Relaxed structures: TiAl5

Films of TiAl5 with (010) faces were cut to different thicknesses. Each has the bulk's composition, and bare surfaces. Indices refer to the conventional cell of the ordered crystal (C2/m). On the cubic axes of the simpler crystal in which Al and Ti aren't told apart, (010) is of the type {110}. The in-plane lattice was held at the bulk's, and all atoms relaxed.

The (010) surface of TiAl5 (C2/m), 4.3 Å film, relaxed in r2SCAN:
6
Lattice="4.8445 -0.004 0 -1.8097 4.6755 0 0 0 15.818" pbc="T T F"
Al 0 0 6.58
Al 1.517 2.336 6.582
Al 2.422 -0.002 7.909
Ti -0.905 2.338 7.909
Al 0 0 9.238
Al 1.517 2.336 9.236

The (010) surface of TiAl5 (C2/m), 4.3 Å film, relaxed in PBEsol:
6
Lattice="4.8324 -0.0005 0 -1.8019 4.677 0 0 0 15.818" pbc="T T F"
Al 0 0 6.578
Al 1.515 2.338 6.58
Al 2.416 0 7.909
Ti -0.901 2.338 7.909
Al 0 0 9.24
Al 1.515 2.338 9.238

The (010) surface of TiAl5 (C2/m), 8.5 Å film, relaxed in r2SCAN:
12
Lattice="4.8445 -0.004 0 -1.8097 4.6755 0 0 0 20.0831" pbc="T T F"
Al 0 0 6.713
Al 1.517 2.336 6.686
Al 2.422 -0.002 7.852
Ti -0.905 2.338 7.907
Al 0 0 9.372
Al 1.517 2.336 9.356
Al 2.422 -0.002 10.728
Al -0.905 2.338 10.711
Ti 0 0 12.176
Al 1.517 2.336 12.231
Al 2.422 -0.002 13.397
Al -0.905 2.338 13.37

The (010) surface of TiAl5 (C2/m), 8.5 Å film, relaxed in PBEsol:
12
Lattice="4.8324 -0.0005 0 -1.8019 4.677 0 0 0 20.0831" pbc="T T F"
Al 0 0 6.703
Al 1.515 2.338 6.665
Al 2.416 0 7.855
Ti -0.901 2.338 7.899
Al 1.515 2.338 9.338
Al 0 0 9.374
Al 2.416 0 10.745
Al -0.901 2.338 10.709
Ti 0 0 12.184
Al 1.515 2.338 12.228
Al 2.416 0 13.418
Al -0.901 2.338 13.38

The (010) surface of TiAl5 (C2/m), 17.1 Å film, relaxed in r2SCAN:
24
Lattice="4.8445 -0.004 0 -1.8097 4.6755 0 0 0 28.6132" pbc="T T F"
Al 0 0 6.715
Al 1.517 2.336 6.675
Al 2.422 -0.002 7.875
Ti -0.905 2.338 7.904
Al 0 0 9.384
Al 1.517 2.336 9.352
Al 2.422 -0.002 10.772
Al -0.905 2.338 10.785
Ti 0 0 12.166
Al 1.517 2.336 12.195
Al 2.422 -0.002 13.561
Al -0.905 2.338 13.589
Al 0 0 15.024
Al 1.517 2.336 15.052
Al 2.422 -0.002 16.419
Ti -0.905 2.338 16.447
Al 0 0 17.828
Al 1.517 2.336 17.841
Al -0.905 2.338 19.229
Al 2.422 -0.002 19.261
Ti 0 0 20.709
Al 1.517 2.336 20.738
Al 2.422 -0.002 21.938
Al -0.905 2.338 21.898

The (010) surface of TiAl5 (C2/m), 17.1 Å film, relaxed in PBEsol:
24
Lattice="4.8324 -0.0005 0 -1.8019 4.677 0 0 0 28.6132" pbc="T T F"
Al 1.515 2.338 6.64
Al 0 0 6.688
Al 2.416 0 7.86
Ti -0.901 2.338 7.883
Al 1.515 2.338 9.321
Al 0 0 9.37
Al 2.416 0 10.768
Al -0.901 2.338 10.768
Ti 0 0 12.155
Al 1.515 2.338 12.188
Al 2.416 0 13.546
Al -0.901 2.338 13.592
Al 0 0 15.022
Al 1.515 2.338 15.067
Al 2.416 0 16.426
Ti -0.901 2.338 16.458
Al 0 0 17.846
Al 1.515 2.338 17.845
Al -0.901 2.338 19.243
Al 2.416 0 19.292
Ti 0 0 20.73
Al 1.515 2.338 20.753
Al -0.901 2.338 21.926
Al 2.416 0 21.974
